Relaxed structures: In4PAsSb2

One point defect at a time was put into In4PAsSb2: P vacancy; In-on-Sb antisite (site 1 of 2); P-on-Sb antisite (site 2 of 2). The perfect cell has 32 atoms. Its lattice was held, and the atoms relaxed.

In4PAsSb2 (R3m), relaxed in PBEsol (VASP):
{"group": "R3m", "cell": {"a": 4.424, "c": 43.386}, "sites": [["As", "3a", 0, 0, 0.4408], ["In", "3a", 0, 0, 0.2432], ["In", "3a", 0, 0, 0.5019], ["In", "3a", 0, 0, 0.7555], ["In", "3a", 0, 0, 0.9991], ["P", "3a", 0, 0, 0.1846], ["Sb", "3a", 0, 0, 0.6903], ["Sb", "3a", 0, 0, 0.9346]]}

A neutral P vacancy in In4PAsSb2 (R3m), 32-atom cell, spin-polarized, relaxed in PBEsol (VASP):
{"group": "R3m", "cell": {"a": 8.847, "c": 43.386}, "sites": [["As", "3a", 0, 0, 0.5581], ["As", "9b", 0.0002, 0.5001, 0.5566], ["In", "3a", 0, 0, 0.0006], ["In", "3a", 0, 0, 0.2446], ["In", "3a", 0, 0, 0.4971], ["In", "3a", 0, 0, 0.7855], ["In", "9b", 0.1673, 0.3345, 0.5763], ["In", "9b", 0.1701, 0.3403, 0.3367], ["In", "9b", 0.1709, 0.3418, 0.8278], ["In", "9b", 0.1736, 0.3471, 0.0866], ["P", "9b", 0.1683, 0.3367, 0.1457], ["Sb", "3a", 0, 0, 0.0648], ["Sb", "3a", 0, 0, 0.3127], ["Sb", "9b", 0.0016, 0.5008, 0.3088], ["Sb", "9b", 0.1896, 0.3792, 0.402]]}

A neutral In-on-Sb antisite (site 1 of 2) in In4PAsSb2 (R3m), 32-atom cell, relaxed in PBEsol (VASP):
{"group": "R3m", "cell": {"a": 8.847, "c": 43.386}, "sites": [["As", "3a", 0, 0, 0.0588], ["As", "9b", 0.0006, 0.5003, 0.0596], ["In", "3a", 0, 0, 0.2557], ["In", "3a", 0, 0, 0.4997], ["In", "3a", 0, 0, 0.5617], ["In", "3a", 0, 0, 0.7447], ["In", "3a", 0, 0, 0.9984], ["In", "9b", 0.0012, 0.5006, 0.9987], ["In", "9b", 0.0024, 0.5012, 0.7443], ["In", "9b", 0.0109, 0.5054, 0.2578], ["In", "9b", 0.1674, 0.3348, 0.8343], ["P", "3a", 0, 0, 0.3147], ["P", "9b", 0.1671, 0.3341, 0.6494], ["Sb", "3a", 0, 0, 0.8099], ["Sb", "9b", 0.0006, 0.5003, 0.809], ["Sb", "9b", 0.0041, 0.502, 0.5657]]}

A neutral P-on-Sb antisite (site 2 of 2) in In4PAsSb2 (R3m), 32-atom cell, relaxed in PBEsol (VASP):
{"group": "R3m", "cell": {"a": 8.847, "c": 43.386}, "sites": [["As", "3a", 0, 0, 0.0597], ["As", "9b", 0.1684, 0.3369, 0.3935], ["In", "3a", 0, 0, 0.255], ["In", "3a", 0, 0, 0.5007], ["In", "3a", 0, 0, 0.7492], ["In", "3a", 0, 0, 0.9987], ["In", "9b", 0.0202, 0.5101, 0.4988], ["In", "9b", 0.1671, 0.3342, 0.59], ["In", "9b", 0.1672, 0.3344, 0.332], ["In", "9b", 0.1674, 0.3347, 0.0784], ["P", "3a", 0, 0, 0.3147], ["P", "3a", 0, 0, 0.81], ["P", "9b", 0.1669, 0.3338, 0.6487], ["Sb", "3a", 0, 0, 0.5654], ["Sb", "9b", 0.0013, 0.5006, 0.81], ["Sb", "9b", 0.0035, 0.5018, 0.5641]]}
